Relaxed structures: In3P2As

The amount of Pb in In3P2As was varied, by putting it in place of one In atom (next to 4 As and 2 P) in cells of 30 and 12 atoms. In each cell the atoms and the lattice relaxed.

Pb substituting for In (next to 4 As and 2 P) in In3P2As (I4/mmm), 6.67% Pb, relaxed in r2SCAN (VASP):
{"group": "I4/m", "cell": {"a": 8.825, "c": 16.739}, "sites": [["As", "2b", 0, 0, 0.5], ["As", "8h", 0.1038, 0.3094, 0], ["In", "4e", 0, 0, 0.3313], ["In", "8h", 0.1042, 0.2987, 0.5], ["In", "16i", 0.1002, 0.3008, 0.1708], ["P", "4e", 0, 0, 0.1717], ["P", "16i", 0.1011, 0.3009, 0.3336], ["Pb", "2a", 0, 0, 0]]}

Pb substituting for In (next to 4 As and 2 P) in In3P2As (I4/mmm), 6.67% Pb, relaxed in PBEsol (GPAW):
{"group": "I4/m", "cell": {"a": 8.754, "c": 16.588}, "sites": [["As", "2a", 0, 0, 0], ["As", "8h", 0.1029, 0.3097, 0.5], ["In", "4e", 0, 0, 0.1688], ["In", "8h", 0.1047, 0.2985, 0], ["In", "16i", 0.1002, 0.3006, 0.3292], ["P", "4e", 0, 0, 0.3289], ["P", "16i", 0.1006, 0.3005, 0.166], ["Pb", "2b", 0, 0, 0.5]]}

Pb substituting for In (next to 4 As and 2 P) in In3P2As (I4/mmm), 16.7% Pb, relaxed in r2SCAN (VASP):
12
Lattice="3.9675 -3.9675 0 3.9686 3.9686 0 -1.9837 1.9837 8.4046" pbc="T T T"
In 1.984 -1.984 0
As 0 0 0
As 3.968 0.001 0
Pb 1.984 1.984 0
P 1.984 -1.984 2.789
In 0 0 2.887
In 3.968 0.001 2.851
P 1.984 1.984 2.87
In 1.984 -1.984 5.517
P 3.968 0.001 5.534
P 0 0 5.616
In 1.984 1.984 5.553

Pb substituting for In (next to 4 As and 2 P) in In3P2As (I4/mmm), 16.7% Pb, relaxed in PBEsol (GPAW):
12
Lattice="3.9344 -3.9344 0 3.9316 3.9316 0 -1.9672 1.9672 8.3374" pbc="T T T"
In 1.967 -1.967 0
As 0 0 0
As 3.933 -0.001 0
Pb 1.966 1.966 0
P 1.967 -1.967 2.762
In 3.933 -0.001 2.829
P 1.966 1.966 2.841
In 0 0 2.865
In 1.967 -1.967 5.472
P 3.933 -0.001 5.497
In 1.966 1.966 5.509
P 0 0 5.576
